Computed properties of HfGe2Si3N8 (Cm)

HfGe2Si3N8 was built from Ge3Si3N8 (Imm2; itself made from Si3N4 by substitution) by replacing 33.3% of the Ge by Hf in an ordered pattern.

How was it computed?
Structure relaxed by PBE in the program GPAW. Also run on that structure: the hybrid HSE06 (VASP). Relaxed separately: the machine-learned potential PET-OMat-S.

Computing times, on virtual CPUs of a shared server
Method | k-points | One run
PBE (GPAW) | 7×7×7 | 5 min on 8 CPUs
revTPSS (VASP) | 7×7×7 | not given
HSE06 (VASP) | 4×4×4 | not given
PET-OMat-S | n/a | under 1 s on 1 CPU
One run is the wall time to compute the 14-atom cell from scratch, at fixed geometry with those k-points, plus any analysis of its bands, orbitals and charges, which differs between methods.

Where are the atoms?
data_HfGe2Si3N8
_symmetry_space_group_name_H-M 'Cm'
_symmetry_Int_Tables_number 8
_cell_length_a 10.053
_cell_length_b 5.833
_cell_length_c 5.85
_cell_angle_alpha 90
_cell_angle_beta 125.05
_cell_angle_gamma 90
loop_
_atom_site_label
_atom_site_fract_x
_atom_site_fract_y
_atom_site_fract_z
N1 0.1217 0 0.8429
N2 0.387 0.2561 0.3961
N3 0.6211 0 0.8485
N4 0.3548 0.2435 0.8436
N5 0.1301 0 0.4065
N6 0.6344 0 0.3951
Si1 0.126 0.246 0.6291
Si2 0.7584 0 0.268
Hf1 0.3816 0 0.1394
Ge1 0.3744 0 0.627
Ge2 0.9927 0 0.985

What does the calculation predict?
Property | Method and value
Band gap (eV) | PBE gives 1.44, HSE06 gives 2.76
Formation energy (eV/atom) | PBE gives −0.493, PET-OMat-S gives −0.617
Volume per atom (Å³) | PBE gives 10.03, PET-OMat-S gives 9.95
Bulk modulus (GPa) | PET-OMat-S gives 220

In PBE the gap is direct; the valence edge is mainly N p. In Quantum ESPRESSO, PBE gives a formation energy of −0.545 eV/atom. Local-orbital LDA in the program SIESTA disagrees on the formation energy, giving −1.129 eV/atom.

What is known of its stability?
At 0 K, PET-OMat-S finds no imaginary vibration at the zone centre.